Relaxed structures: RhBi2

One point defect at a time was put into RhBi2: Rh vacancy (site 2 of 2); O interstitial. The perfect cell has 24 atoms. Its lattice was held, and the atoms relaxed.

RhBi2 (P-1), relaxed in r2SCAN:
{"group": "P-1", "cell": {"a": 6.902, "b": 7.11, "c": 7.129, "alpha": 104.76, "beta": 99.01, "gamma": 105.71}, "sites": [["Bi", "2i", 0.2129, 0.4316, 0.5051], ["Bi", "2i", 0.2313, 0.9473, 0.5257], ["Bi", "2i", 0.2415, 0.8073, 0.9846], ["Bi", "2i", 0.2553, 0.3296, 0.0412], ["Rh", "2i", 0.0413, 0.0378, 0.2138], ["Rh", "2i", 0.0429, 0.5953, 0.2163]]}

RhBi2 (P-1), relaxed in PBEsol:
{"group": "P-1", "cell": {"a": 6.738, "b": 7.023, "c": 7.051, "alpha": 104.73, "beta": 100.26, "gamma": 105.85}, "sites": [["Bi", "2i", 0.2207, 0.4353, 0.5139], ["Bi", "2i", 0.2412, 0.9526, 0.536], ["Bi", "2i", 0.2508, 0.8107, 0.9883], ["Bi", "2i", 0.2658, 0.3337, 0.0468], ["Rh", "2i", 0.0434, 0.0382, 0.2147], ["Rh", "2i", 0.0448, 0.5965, 0.2176]]}

A neutral Rh vacancy (site 2 of 2) in RhBi2 (P-1), 24-atom cell, relaxed in r2SCAN:
23
Lattice="4.9598 6.8561 0.1247 3.1723 -4.6017 -6.6568 -5.6705 2.2218 -6.7802" pbc="T T T"
Rh 2.341 4.36 -11.891
Bi 0.164 3.774 -10.168
Bi -2.485 -0.515 -10.004
Bi 1.203 0.403 -10.019
Bi 3.491 2.966 -9.775
Rh 2.387 -1.382 -8.061
Rh 1.283 2.473 -8.067
Rh 0.444 5.499 -8.069
Bi -1.795 6.921 -6.978
Bi 0.225 0.074 -6.938
Bi -3.626 0.974 -6.769
Bi 3.249 0.955 -6.723
Bi -0.845 3.522 -6.603
Bi 6.036 3.479 -6.595
Bi 4.291 -2.458 -6.412
Bi 2.326 4.428 -6.337
Rh 1.179 2.056 -5.225
Rh 0.092 5.827 -5.192
Bi -1.05 1.54 -3.553
Bi 2.25 0.525 -3.246
Bi 1.252 4.063 -3.246
Bi 5.008 5.007 -3.237
Rh 0.067 0.235 -1.438

A neutral Rh vacancy (site 2 of 2) in RhBi2 (P-1), 24-atom cell, relaxed in PBEsol:
23
Lattice="4.823 6.7541 0.0318 3.1999 -4.5278 -6.5674 -5.4527 2.2328 -6.5941" pbc="T T T"
Rh 2.462 4.329 -11.724
Bi 0.245 3.748 -10.083
Bi 1.281 0.422 -9.915
Bi -2.25 -0.464 -9.736
Bi 3.575 2.959 -9.591
Rh 2.438 -1.35 -7.955
Rh 1.333 2.465 -7.961
Rh 0.509 5.447 -7.97
Bi -1.727 6.853 -6.892
Bi 0.256 0.075 -6.841
Bi -3.396 0.998 -6.597
Bi 3.308 0.969 -6.633
Bi 5.928 3.444 -6.567
Bi -0.808 3.494 -6.517
Bi 4.339 -2.396 -6.299
Bi 2.397 4.402 -6.245
Rh 1.223 2.059 -5.154
Rh 0.156 5.772 -5.117
Bi -1.027 1.521 -3.547
Bi 4.874 4.933 -3.332
Bi 2.277 0.548 -3.166
Bi 1.299 4.026 -3.159
Rh 0.077 0.238 -1.419

A neutral O interstitial in RhBi2 (P-1), 24-atom cell, relaxed in r2SCAN:
25
Lattice="4.9598 6.8561 0.1247 3.1723 -4.6017 -6.6568 -5.6705 2.2218 -6.7802" pbc="T T T"
Rh 2.372 4.187 -11.944
O -0.122 1.768 -11.721
Bi 1.07 0.477 -10.275
Bi 0.079 3.717 -10.334
Bi -2.537 -0.646 -10.075
Bi 3.439 2.871 -9.818
Rh 1.178 2.377 -8.202
Rh 2.387 -1.5 -8.076
Rh 0.446 5.413 -8.114
Bi 0.143 -0.05 -7.092
Bi -3.671 0.869 -6.936
Bi -1.904 6.802 -6.876
Bi 3.211 0.861 -6.829
Bi -0.869 3.436 -6.648
Bi 6.015 3.424 -6.496
Bi 2.278 4.263 -6.41
Bi 4.219 -2.496 -6.34
Rh 1.96 -1.124 -5.251
Rh 1.098 1.915 -5.338
Rh 0.105 5.741 -5.248
Bi -1.094 1.479 -3.57
Bi 1.145 3.934 -3.325
Bi 2.217 0.648 -3.197
Bi 4.959 4.973 -3.246
Rh 0.046 0.178 -1.483

A neutral O interstitial in RhBi2 (P-1), 24-atom cell, relaxed in PBEsol:
25
Lattice="4.823 6.7541 0.0318 3.1999 -4.5278 -6.5674 -5.4527 2.2328 -6.5941" pbc="T T T"
Rh 2.481 4.171 -11.774
O -0.084 1.729 -11.63
Bi 0.178 3.689 -10.21
Bi 1.22 0.454 -10.097
Bi -2.315 -0.578 -9.812
Bi 3.539 2.886 -9.631
Rh 1.25 2.385 -8.071
Rh 2.419 -1.438 -7.989
Rh 0.515 5.382 -8.002
Bi 0.155 -0.015 -6.994
Bi -1.794 6.739 -6.828
Bi -3.425 0.918 -6.726
Bi 3.283 0.877 -6.701
Bi -0.819 3.418 -6.547
Bi 5.898 3.376 -6.522
Bi 4.265 -2.43 -6.253
Bi 2.37 4.253 -6.306
Rh 1.966 -1.098 -5.186
Rh 1.158 1.916 -5.246
Rh 0.197 5.691 -5.162
Bi -1.073 1.456 -3.568
Bi 4.804 4.878 -3.347
Bi 1.224 3.908 -3.224
Bi 2.239 0.639 -3.108
Rh 0.029 0.156 -1.47
